Relaxed structures: CuAlO2

Superlattices of CuAlO2 and LiAlO2 were built with (0001) interfaces. Each has n planes of Cu and then n of Li, and n was varied. Each stands free: its atoms and lattice relaxed, so the two kinds of layer share one in-plane lattice. The two pure crystals are given unstrained, in the same structure.

CuAlO2 (R-3m), relaxed in SOGGA (VASP):
{"group": "R-3m", "cell": {"a": 2.843, "c": 16.911}, "sites": [["Al", "3b", 0, 0, 0.5], ["Cu", "3a", 0, 0, 0], ["O", "6c", 0, 0, 0.1095]]}

LiCuAl2O4 (R-3m), 1 + 1 superlattice, unstable to distortion according to a learned potential, relaxed in PBEsol (VASP):
{"group": "R-3m", "cell": {"a": 2.861, "c": 33.356}, "sites": [["Al", "6c", 0, 0, 0.251], ["Cu", "3b", 0, 0, 0.5], ["Li", "3a", 0, 0, 0], ["O", "6c", 0, 0, 0.0526], ["O", "6c", 0, 0, 0.4444]]}

LiCuAl2O4 (R-3m), 1 + 1 superlattice, unstable to distortion according to a learned potential, relaxed in r2SCAN (VASP):
{"group": "R-3m", "cell": {"a": 2.853, "c": 33.382}, "sites": [["Al", "6c", 0, 0, 0.2512], ["Cu", "3b", 0, 0, 0.5], ["Li", "3a", 0, 0, 0], ["O", "6c", 0, 0, 0.0527], ["O", "6c", 0, 0, 0.4441]]}

LiCuAl2O4 (R-3m), 1 + 1 superlattice, unstable to distortion according to a learned potential, relaxed in SOGGA (VASP):
{"group": "R-3m", "cell": {"a": 2.855, "c": 33.345}, "sites": [["Al", "6c", 0, 0, 0.251], ["Cu", "3b", 0, 0, 0.5], ["Li", "3a", 0, 0, 0], ["O", "6c", 0, 0, 0.0526], ["O", "6c", 0, 0, 0.4445]]}

LiCuAl2O4 (R-3m), 2 + 2 superlattice, unstable to distortion according to a learned potential, relaxed in HSE06 (VASP):
{"group": "R-3m", "cell": {"a": 2.859, "c": 66.634}, "sites": [["Al", "3a", 0, 0, 0], ["Al", "3b", 0, 0, 0.5], ["Al", "6c", 0, 0, 0.2486], ["Cu", "6c", 0, 0, 0.3757], ["Li", "6c", 0, 0, 0.1257], ["O", "6c", 0, 0, 0.0995], ["O", "6c", 0, 0, 0.152], ["O", "6c", 0, 0, 0.3477], ["O", "6c", 0, 0, 0.4037]]}

LiCuAl2O4 (R-3m), 2 + 2 superlattice, unstable to distortion according to a learned potential, relaxed in PBEsol (VASP):
{"group": "R-3m", "cell": {"a": 2.861, "c": 66.708}, "sites": [["Al", "3a", 0, 0, 0], ["Al", "3b", 0, 0, 0.5], ["Al", "6c", 0, 0, 0.2511], ["Cu", "6c", 0, 0, 0.1244], ["Li", "6c", 0, 0, 0.3744], ["O", "6c", 0, 0, 0.0966], ["O", "6c", 0, 0, 0.1522], ["O", "6c", 0, 0, 0.3481], ["O", "6c", 0, 0, 0.4007]]}

LiCuAl2O4 (R-3m), 2 + 2 superlattice, unstable to distortion according to a learned potential, relaxed in r2SCAN (VASP):
{"group": "R-3m", "cell": {"a": 2.853, "c": 66.759}, "sites": [["Al", "3a", 0, 0, 0], ["Al", "3b", 0, 0, 0.5], ["Al", "6c", 0, 0, 0.2487], ["Cu", "6c", 0, 0, 0.3757], ["Li", "6c", 0, 0, 0.1257], ["O", "6c", 0, 0, 0.0993], ["O", "6c", 0, 0, 0.152], ["O", "6c", 0, 0, 0.3477], ["O", "6c", 0, 0, 0.4036]]}

LiCuAl2O4 (R-3m), 2 + 2 superlattice, unstable to distortion according to a learned potential, relaxed in SOGGA (VASP):
{"group": "R-3m", "cell": {"a": 2.855, "c": 66.684}, "sites": [["Al", "3a", 0, 0, 0], ["Al", "3b", 0, 0, 0.5], ["Al", "6c", 0, 0, 0.249], ["Cu", "6c", 0, 0, 0.3755], ["Li", "6c", 0, 0, 0.1255], ["O", "6c", 0, 0, 0.0992], ["O", "6c", 0, 0, 0.1519], ["O", "6c", 0, 0, 0.3478], ["O", "6c", 0, 0, 0.4033]]}

LiAlO2 (R-3m), unstable to distortion according to a learned potential, relaxed in HSE06 (VASP):
{"group": "R-3m", "cell": {"a": 2.861, "c": 16.357}, "sites": [["Al", "3b", 0, 0, 0.5], ["Li", "3a", 0, 0, 0], ["O", "6c", 0, 0, 0.1068]]}

LiAlO2 (R-3m), unstable to distortion according to a learned potential, relaxed in r2SCAN (VASP):
{"group": "R-3m", "cell": {"a": 2.862, "c": 16.414}, "sites": [["Al", "3b", 0, 0, 0.5], ["Li", "3a", 0, 0, 0], ["O", "6c", 0, 0, 0.1071]]}

LiAlO2 (R-3m), unstable to distortion according to a learned potential, relaxed in SOGGA (VASP):
{"group": "R-3m", "cell": {"a": 2.866, "c": 16.442}, "sites": [["Al", "3b", 0, 0, 0.5], ["Li", "3a", 0, 0, 0], ["O", "6c", 0, 0, 0.1068]]}
